Relaxed structures: Sr4IrO6

In Sr4IrO6, one Ir atom in 4 was replaced by V, Mn or Ag. All runs used one cell of 44 atoms, in which the atoms and the lattice relaxed.

V substituting for Ir in Sr4IrO6 (R-3c), 1 in 4, spin-polarized, relaxed in r2SCAN:
{"group": "R-3", "cell": {"a": 9.718, "c": 23.744}, "sites": [["Ir", "3b", 0, 0, 0.5], ["Ir", "6c", 0, 0, 0.2501], ["O", "18f", 0.0229, 0.837, 0.3003], ["O", "18f", 0.0239, 0.171, 0.0468], ["O", "18f", 0.025, 0.8388, 0.8002], ["O", "18f", 0.0323, 0.1879, 0.5499], ["Sr", "6c", 0, 0, 0.1267], ["Sr", "6c", 0, 0, 0.3749], ["Sr", "18f", 0.002, 0.6329, 0.8744], ["Sr", "18f", 0.0032, 0.6355, 0.375], ["V", "3a", 0, 0, 0]]}

V substituting for Ir in Sr4IrO6 (R-3c), 1 in 4, spin-polarized, relaxed in PBEsol:
{"group": "R-3", "cell": {"a": 9.642, "c": 23.571}, "sites": [["Ir", "3b", 0, 0, 0.5], ["Ir", "6c", 0, 0, 0.2501], ["O", "18f", 0.0228, 0.8369, 0.3003], ["O", "18f", 0.0236, 0.1721, 0.0471], ["O", "18f", 0.0249, 0.8387, 0.8002], ["O", "18f", 0.0314, 0.1882, 0.5501], ["Sr", "6c", 0, 0, 0.1266], ["Sr", "6c", 0, 0, 0.375], ["Sr", "18f", 0.0012, 0.6331, 0.8745], ["Sr", "18f", 0.0027, 0.6359, 0.375], ["V", "3a", 0, 0, 0]]}

Mn substituting for Ir in Sr4IrO6 (R-3c), 1 in 4, spin-polarized, relaxed in r2SCAN:
{"group": "R-3", "cell": {"a": 9.72, "c": 23.697}, "sites": [["Ir", "3b", 0, 0, 0.5], ["Ir", "6c", 0, 0, 0.2499], ["Mn", "3a", 0, 0, 0], ["O", "18f", 0.0229, 0.1747, 0.0477], ["O", "18f", 0.0255, 0.8409, 0.2995], ["O", "18f", 0.0265, 0.8413, 0.7995], ["O", "18f", 0.0294, 0.1865, 0.5497], ["Sr", "6c", 0, 0, 0.1251], ["Sr", "6c", 0, 0, 0.3749], ["Sr", "18f", 0.0003, 0.6342, 0.8752], ["Sr", "18f", 0.0033, 0.3689, 0.6254]]}

Mn substituting for Ir in Sr4IrO6 (R-3c), 1 in 4, spin-polarized, relaxed in PBEsol:
{"group": "R-3", "cell": {"a": 9.642, "c": 23.535}, "sites": [["Ir", "3b", 0, 0, 0.5], ["Ir", "6c", 0, 0, 0.2499], ["Mn", "3a", 0, 0, 0], ["O", "18f", 0.0229, 0.1754, 0.0478], ["O", "18f", 0.0249, 0.84, 0.2996], ["O", "18f", 0.026, 0.8404, 0.7997], ["O", "18f", 0.0289, 0.1865, 0.5497], ["Sr", "6c", 0, 0, 0.1249], ["Sr", "6c", 0, 0, 0.3748], ["Sr", "18f", 0.0005, 0.6346, 0.8752], ["Sr", "18f", 0.0034, 0.3687, 0.6254]]}

Ag substituting for Ir in Sr4IrO6 (R-3c), 1 in 4, spin-polarized, relaxed in r2SCAN:
{"group": "R-3", "cell": {"a": 9.809, "c": 23.746}, "sites": [["Ag", "3a", 0, 0, 0], ["Ir", "3b", 0, 0, 0.5], ["Ir", "6c", 0, 0, 0.2502], ["O", "18f", 0.017, 0.1783, 0.5488], ["O", "18f", 0.0293, 0.8463, 0.7983], ["O", "18f", 0.0297, 0.847, 0.2991], ["O", "18f", 0.0361, 0.2029, 0.0548], ["Sr", "6c", 0, 0, 0.1237], ["Sr", "6c", 0, 0, 0.3753], ["Sr", "18f", 0.0007, 0.3673, 0.1253], ["Sr", "18f", 0.0044, 0.3694, 0.6258]]}

Ag substituting for Ir in Sr4IrO6 (R-3c), 1 in 4, spin-polarized, relaxed in PBEsol:
{"group": "R-3", "cell": {"a": 9.726, "c": 23.635}, "sites": [["Ag", "3a", 0, 0, 0], ["Ir", "3b", 0, 0, 0.5], ["Ir", "6c", 0, 0, 0.2501], ["O", "18f", 0.0151, 0.177, 0.5489], ["O", "18f", 0.0284, 0.8456, 0.7988], ["O", "18f", 0.0289, 0.8462, 0.2993], ["O", "18f", 0.0373, 0.2055, 0.0552], ["Sr", "6c", 0, 0, 0.123], ["Sr", "6c", 0, 0, 0.375], ["Sr", "18f", 0.0002, 0.6332, 0.8746], ["Sr", "18f", 0.0046, 0.3697, 0.626]]}
